Relaxed structures: MgZnO2

In MgZnO2, one O atom in 14 was replaced by N, F or Cl. All runs used one cell of 28 atoms, in which the atoms and the lattice relaxed.

N substituting for O in MgZnO2 (R-3m), 1 in 14, spin-polarized, relaxed in PBEsol:
{"group": "R3", "cell": {"a": 7.97, "c": 14.611}, "sites": [["Mg", "3a", 0, 0, 0.5006], ["Mg", "9b", 0.047, 0.8091, 0.1667], ["Mg", "9b", 0.1415, 0.4273, 0.5], ["N", "3a", 0, 0, 0.7456], ["O", "3a", 0, 0, 0.2481], ["O", "9b", 0.0434, 0.8057, 0.9158], ["O", "9b", 0.046, 0.8105, 0.4186], ["O", "9b", 0.1404, 0.4255, 0.2463], ["O", "9b", 0.1434, 0.4308, 0.7523], ["Zn", "3a", 0, 0, 0.0004], ["Zn", "9b", 0.0463, 0.8123, 0.6684], ["Zn", "9b", 0.1429, 0.4292, 0.0002]]}

F substituting for O in MgZnO2 (R-3m), 1 in 14, relaxed in PBEsol:
{"group": "R3", "cell": {"a": 8.026, "c": 14.789}, "sites": [["F", "3a", 0, 0, 0.2344], ["Mg", "3a", 0, 0, 0.4991], ["Mg", "9b", 0.0487, 0.2464, 0.1643], ["Mg", "9b", 0.1425, 0.7121, 0.5012], ["O", "3a", 0, 0, 0.753], ["O", "9b", 0.0494, 0.2414, 0.9152], ["O", "9b", 0.0496, 0.2361, 0.4173], ["O", "9b", 0.1415, 0.7162, 0.2472], ["O", "9b", 0.1469, 0.7172, 0.7545], ["Zn", "3a", 0, 0, 0.0005], ["Zn", "9b", 0.0427, 0.2348, 0.6662], ["Zn", "9b", 0.1285, 0.7164, 0.0051]]}

Cl substituting for O in MgZnO2 (R-3m), 1 in 14, relaxed in PBEsol:
{"group": "R3", "cell": {"a": 8.142, "c": 14.961}, "sites": [["Cl", "3a", 0, 0, 0.2569], ["Mg", "3a", 0, 0, 0.4954], ["Mg", "9b", 0.0497, 0.2609, 0.159], ["Mg", "9b", 0.1421, 0.7093, 0.5013], ["O", "3a", 0, 0, 0.7519], ["O", "9b", 0.0464, 0.2376, 0.9156], ["O", "9b", 0.0607, 0.2431, 0.4182], ["O", "9b", 0.1439, 0.7139, 0.245], ["O", "9b", 0.1495, 0.7167, 0.7568], ["Zn", "3a", 0, 0, 0.0008], ["Zn", "9b", 0.033, 0.2295, 0.6642], ["Zn", "9b", 0.1056, 0.7124, 0.0049]]}
